Magnetic moments of Cr6Co6C (Fd-3m)

The starting structure is that of Mo6Co6C (Fd-3m), with Mo replaced by Cr.

VASP relaxed the atoms and the lattice in PBE, with PBE PAW potentials (C, Cr_pv, Co), a 520 eV cutoff, Gaussian smearing of 0.1 eV and 5×5×5 k-points along the computed cell's own vectors. The spins are collinear and spin–orbit coupling is left out, so no moment has an orbital part. An atom's moment is the part within a sphere round it, so the atoms' moments needn't add up to the cell's.

Computing times, on virtual CPUs of a shared Intel Xeon server
Method | k-points | Work | Runs | Total CPU time
PBE (VASP) | 5×5×5 | 1 cell of 26 atoms, relaxed | 3 | 2 h
A total includes any relaxation, mostly from another method's geometry, and further runs for band edges, spin states, other properties or references, whose cells and meshes can differ.

The PBE formation energy is against the pure elements, each relaxed by the same method, and has no fitted corrections. In a test on known compounds, such values lay typically 0.05 eV per atom from measured enthalpies, and over 0.18 in one case of ten.

Net spin moment of the 26-atom cell: PBE gives 0.00 μB
Formation energy: PBE gives 0.116 eV/atom
Volume: PBE gives 10.62 Å³ per atom

In PBE the state given has no atom with a moment of 0.1 μB or more, and no gap or one of under 0.1 eV. Its spins started with sizes of 3 μB on Cr and 2.5 μB on Co. The crystal was relaxed from a start with parallel spins. No antiparallel start was tried, and one might keep its moments. The relaxation kept the symmetry of the atoms and their starting spins. Any distortions of under 0.02 Å were then averaged out.

As the formation energy is positive, the crystal is unstable against its elements in this method.

The crystal is cubic (Fd-3m). Its 26-atom cell in JSON:
{"lattice_angstrom": [[0.0, 5.1691, 5.1691], [5.1691, 0.0, 5.1691], [5.1691, 5.1691, 0.0]], "species": ["C", "C", "Cr", "Cr", "Cr", "Cr", "Cr", "Cr", "Cr", "Cr", "Cr", "Cr", "Cr", "Cr", "Co", "Co", "Co", "Co", "Co", "Co", "Co", "Co", "Co", "Co", "Co", "Co"], "fractional": [[0.75, 0.75, 0.75], [0.5, 0.5, 0.5], [0.5541, 0.5541, 0.9459], [0.9459, 0.5541, 0.9459], [0.5541, 0.9459, 0.9459], [0.9459, 0.9459, 0.5541], [0.5541, 0.9459, 0.5541], [0.9459, 0.5541, 0.5541], [0.6959, 0.6959, 0.3041], [0.3041, 0.6959, 0.3041], [0.6959, 0.3041, 0.3041], [0.3041, 0.3041, 0.6959], [0.6959, 0.3041, 0.6959], [0.3041, 0.6959, 0.6959], [0.9119, 0.9119, 0.2642], [0.9119, 0.2642, 0.9119], [0.2642, 0.9119, 0.9119], [0.9119, 0.9119, 0.9119], [0.3381, 0.3381, 0.9858], [0.3381, 0.9858, 0.3381], [0.9858, 0.3381, 0.3381], [0.3381, 0.3381, 0.3381], [0.125, 0.125, 0.625], [0.125, 0.625, 0.125], [0.625, 0.125, 0.125], [0.125, 0.125, 0.125]]}

Spin moments in μB, in the same order of atoms:
PBE: 0.00 0.00 0.00 0.00 0.00 0.00 0.00 0.00 0.00 0.00 0.00 0.00 0.00 0.00 0.00 0.00 0.00 0.00 0.00 0.00 0.00 0.00 0.00 0.00 0.00 0.00